Relaxed structures: AgInTe2

In AgInTe2, a fraction x of the In atoms was replaced by Ga. Every composition used one cell of 8 atoms with 2 of these sites, and the atoms and the lattice relaxed.

AgInTe2 (I-42d), relaxed in PBE (SIESTA):
{"group": "I-42d", "cell": {"a": 6.602, "c": 13.075}, "sites": [["Ag", "4a", 0, 0, 0], ["In", "4b", 0, 0, 0.5], ["Te", "8d", 0.2446, 0.25, 0.125]]}

Ag2InGaTe4 (I-4), relaxed in PBEsol (VASP):
{"group": "I-4", "cell": {"a": 6.346, "c": 12.471}, "sites": [["Ag", "2a", 0, 0, 0], ["Ag", "2c", 0, 0.5, 0.25], ["Ga", "2b", 0, 0, 0.5], ["In", "2d", 0, 0.5, 0.75], ["Te", "8g", 0.2377, 0.7522, 0.3802]]}

Ag2InGaTe4 (I-4), relaxed in PBE (SIESTA):
{"group": "I-4", "cell": {"a": 6.525, "c": 12.746}, "sites": [["Ag", "2a", 0, 0, 0], ["Ag", "2c", 0, 0.5, 0.25], ["Ga", "2b", 0, 0, 0.5], ["In", "2d", 0, 0.5, 0.75], ["Te", "8g", 0.2379, 0.7558, 0.3801]]}

AgGaTe2 (I-42d), relaxed in PBE (SIESTA):
{"group": "I-42d", "cell": {"a": 6.457, "c": 12.382}, "sites": [["Ag", "4a", 0, 0, 0], ["Ga", "4b", 0, 0, 0.5], ["Te", "8d", 0.2331, 0.25, 0.625]]}
